Relaxed structures: Rb2TiWN4

Biaxial strain was applied to Rb2TiWN4 in the (001) plane. Positive strain is tensile. The atoms and the rest of the lattice relaxed, so that the only stress is the imposed one.

Rb2TiWN4 (I-4), relaxed in HSE06:
{"group": "I-4", "cell": {"a": 5.923, "c": 8.506}, "sites": [["N", "8g", 0.073, 0.2537, 0.3739], ["Rb", "2a", 0, 0, 0], ["Rb", "2d", 0, 0.5, 0.75], ["Ti", "2b", 0, 0, 0.5], ["W", "2c", 0, 0.5, 0.25]]}

Rb2TiWN4 (I-4), relaxed in HISS+SOC:
{"group": "I-4", "cell": {"a": 5.891, "c": 8.453}, "sites": [["N", "8g", 0.0734, 0.2539, 0.3739], ["Rb", "2a", 0, 0, 0], ["Rb", "2d", 0, 0.5, 0.75], ["Ti", "2b", 0, 0, 0.5], ["W", "2c", 0, 0.5, 0.25]]}

Rb2TiWN4 (I-4), -1% biaxial strain in the (001) plane, relaxed in HSE06:
{"group": "I-4", "cell": {"a": 5.864, "c": 8.59}, "sites": [["N", "8g", 0.0765, 0.2532, 0.3735], ["Rb", "2a", 0, 0, 0], ["Rb", "2d", 0, 0.5, 0.75], ["Ti", "2b", 0, 0, 0.5], ["W", "2c", 0, 0.5, 0.25]]}

Rb2TiWN4 (I-4), -1% biaxial strain in the (001) plane, relaxed in PBEsol:
{"group": "I-4", "cell": {"a": 5.821, "c": 8.562}, "sites": [["N", "8g", 0.0866, 0.253, 0.3738], ["Rb", "2a", 0, 0, 0], ["Rb", "2d", 0, 0.5, 0.75], ["Ti", "2b", 0, 0, 0.5], ["W", "2c", 0, 0.5, 0.25]]}

Rb2TiWN4 (I-4), -1% biaxial strain in the (001) plane, relaxed in r2SCAN:
{"group": "I-4", "cell": {"a": 5.864, "c": 8.575}, "sites": [["N", "8g", 0.0813, 0.2534, 0.3737], ["Rb", "2a", 0, 0, 0], ["Rb", "2d", 0, 0.5, 0.75], ["Ti", "2b", 0, 0, 0.5], ["W", "2c", 0, 0.5, 0.25]]}

Rb2TiWN4 (I-4), -1% biaxial strain in the (001) plane, relaxed in HISS+SOC:
{"group": "I-4", "cell": {"a": 5.832, "c": 8.536}, "sites": [["N", "8g", 0.0769, 0.2534, 0.3734], ["Rb", "2a", 0, 0, 0], ["Rb", "2d", 0, 0.5, 0.75], ["Ti", "2b", 0, 0, 0.5], ["W", "2c", 0, 0.5, 0.25]]}

Rb2TiWN4 (I-4), +1% biaxial strain in the (001) plane, relaxed in HSE06:
{"group": "I-4", "cell": {"a": 5.982, "c": 8.429}, "sites": [["N", "8g", 0.0689, 0.2541, 0.3744], ["Rb", "2a", 0, 0, 0], ["Rb", "2d", 0, 0.5, 0.75], ["Ti", "2b", 0, 0, 0.5], ["W", "2c", 0, 0.5, 0.25]]}

Rb2TiWN4 (I-4), +1% biaxial strain in the (001) plane, relaxed in PBEsol:
{"group": "I-4", "cell": {"a": 5.939, "c": 8.388}, "sites": [["N", "8g", 0.0803, 0.254, 0.3748], ["Rb", "2a", 0, 0, 0], ["Rb", "2d", 0, 0.5, 0.75], ["Ti", "2b", 0, 0, 0.5], ["W", "2c", 0, 0.5, 0.25]]}

Rb2TiWN4 (I-4), +1% biaxial strain in the (001) plane, relaxed in r2SCAN:
{"group": "I-4", "cell": {"a": 5.982, "c": 8.406}, "sites": [["N", "8g", 0.0747, 0.2545, 0.3746], ["Rb", "2a", 0, 0, 0], ["Rb", "2d", 0, 0.5, 0.75], ["Ti", "2b", 0, 0, 0.5], ["W", "2c", 0, 0.5, 0.25]]}

Rb2TiWN4 (I-4), +1% biaxial strain in the (001) plane, relaxed in HISS+SOC:
{"group": "I-4", "cell": {"a": 5.95, "c": 8.376}, "sites": [["N", "8g", 0.0693, 0.2544, 0.3743], ["Rb", "2a", 0, 0, 0], ["Rb", "2d", 0, 0.5, 0.75], ["Ti", "2b", 0, 0, 0.5], ["W", "2c", 0, 0.5, 0.25]]}

Rb2TiWN4 (I-4), +2% biaxial strain in the (001) plane, relaxed in HSE06:
{"group": "I-4", "cell": {"a": 6.042, "c": 8.358}, "sites": [["N", "8g", 0.0641, 0.2545, 0.3748], ["Rb", "2a", 0, 0, 0], ["Rb", "2d", 0, 0.5, 0.75], ["Ti", "2b", 0, 0, 0.5], ["W", "2c", 0, 0.5, 0.25]]}

Rb2TiWN4 (I-4), +2% biaxial strain in the (001) plane, relaxed in PBEsol:
{"group": "I-4", "cell": {"a": 5.998, "c": 8.312}, "sites": [["N", "8g", 0.0764, 0.2545, 0.3752], ["Rb", "2a", 0, 0, 0], ["Rb", "2d", 0, 0.5, 0.75], ["Ti", "2b", 0, 0, 0.5], ["W", "2c", 0, 0.5, 0.25]]}

Rb2TiWN4 (I-4), +2% biaxial strain in the (001) plane, relaxed in r2SCAN:
{"group": "I-4", "cell": {"a": 6.041, "c": 8.331}, "sites": [["N", "8g", 0.0705, 0.2549, 0.375], ["Rb", "2a", 0, 0, 0], ["Rb", "2d", 0, 0.5, 0.75], ["Ti", "2b", 0, 0, 0.5], ["W", "2c", 0, 0.5, 0.25]]}

Rb2TiWN4 (I-4), +2% biaxial strain in the (001) plane, relaxed in HISS+SOC:
{"group": "I-4", "cell": {"a": 6.009, "c": 8.305}, "sites": [["N", "8g", 0.0646, 0.2548, 0.3747], ["Rb", "2a", 0, 0, 0], ["Rb", "2d", 0, 0.5, 0.75], ["Ti", "2b", 0, 0, 0.5], ["W", "2c", 0, 0.5, 0.25]]}

Rb2TiWN4 (I-4), +2% biaxial strain in the (001) plane, other dimensions held, relaxed in HSE06:
{"group": "I-4", "cell": {"a": 6.042, "c": 8.507}, "sites": [["N", "8g", 0.058, 0.254, 0.3741], ["Rb", "2a", 0, 0, 0], ["Rb", "2d", 0, 0.5, 0.75], ["Ti", "2b", 0, 0, 0.5], ["W", "2c", 0, 0.5, 0.25]]}

Rb2TiWN4 (I-4), +2% biaxial strain in the (001) plane, other dimensions held, relaxed in PBEsol:
{"group": "I-4", "cell": {"a": 5.998, "c": 8.472}, "sites": [["N", "8g", 0.0709, 0.2539, 0.3745], ["Rb", "2a", 0, 0, 0], ["Rb", "2d", 0, 0.5, 0.75], ["Ti", "2b", 0, 0, 0.5], ["W", "2c", 0, 0.5, 0.25]]}

Rb2TiWN4 (I-4), +2% biaxial strain in the (001) plane, other dimensions held, relaxed in r2SCAN:
{"group": "I-4", "cell": {"a": 6.041, "c": 8.487}, "sites": [["N", "8g", 0.0648, 0.2543, 0.3743], ["Rb", "2a", 0, 0, 0], ["Rb", "2d", 0, 0.5, 0.75], ["Ti", "2b", 0, 0, 0.5], ["W", "2c", 0, 0.5, 0.25]]}

Rb2TiWN4 (I-4), +2% biaxial strain in the (001) plane, other dimensions held, relaxed in HISS+SOC:
{"group": "I-4", "cell": {"a": 6.009, "c": 8.452}, "sites": [["N", "8g", 0.0586, 0.2543, 0.374], ["Rb", "2a", 0, 0, 0], ["Rb", "2d", 0, 0.5, 0.75], ["Ti", "2b", 0, 0, 0.5], ["W", "2c", 0, 0.5, 0.25]]}
